Crystal record: Mg3WPd12 (P4/mmm)

Mg3WPd12 was derived from Mg3WPt12 (P4/mmm) by replacing Pt by Pd.

The geometry is from r2SCAN (VASP, 500 eV cutoff) under symmetry constraints. Values from the machine-learned potential SevenNet-l3i5 follow a separate relaxation.

Computing times, on virtual CPUs of a shared Intel Xeon server
Method | k-points | One run
r2SCAN (VASP) | 8×8×2 | 3.4 min on 12 CPUs
SevenNet-l3i5 | n/a | 1.2 s on 1 CPU
One run is the wall time to compute the 16-atom cell from scratch, at fixed geometry with those k-points, plus any analysis of its bands, orbitals and charges, which differs between methods.

The density of states is a broadened average over interpolated bands, and can be 20% or more from the value at the Fermi level itself.

Property | r2SCAN | SevenNet-l3i5
Formation energy (eV/atom) | −0.380 | −0.417
Volume per atom (Å³) | 15.15 | 15.57
Bulk modulus (GPa) | n/a | 144
Density of states within 0.4 eV of E_F (states/eV per atom) | 0.68 | n/a

It has no band gap in r2SCAN, and the states at the Fermi level are mainly Pd d.

At 0 K, SevenNet-l3i5 finds no imaginary vibration in a supercell of 64 atoms.

The crystal is tetragonal (P4/mmm). Its primitive cell in extended XYZ format, in Å:
16
Lattice="3.9116 0 0 0 3.9116 0 0 0 15.8372" pbc="T T T"
Mg 0 0 0
Mg 0 0 3.929
Mg 0 0 11.908
W 0 0 7.919
Pd 1.956 1.956 0
Pd 1.956 1.956 7.919
Pd 1.956 1.956 4.015
Pd 1.956 1.956 11.823
Pd 0 1.956 1.99
Pd 0 1.956 13.847
Pd 1.956 0 1.99
Pd 1.956 0 13.847
Pd 0 1.956 6.039
Pd 0 1.956 9.798
Pd 1.956 0 6.039
Pd 1.956 0 9.798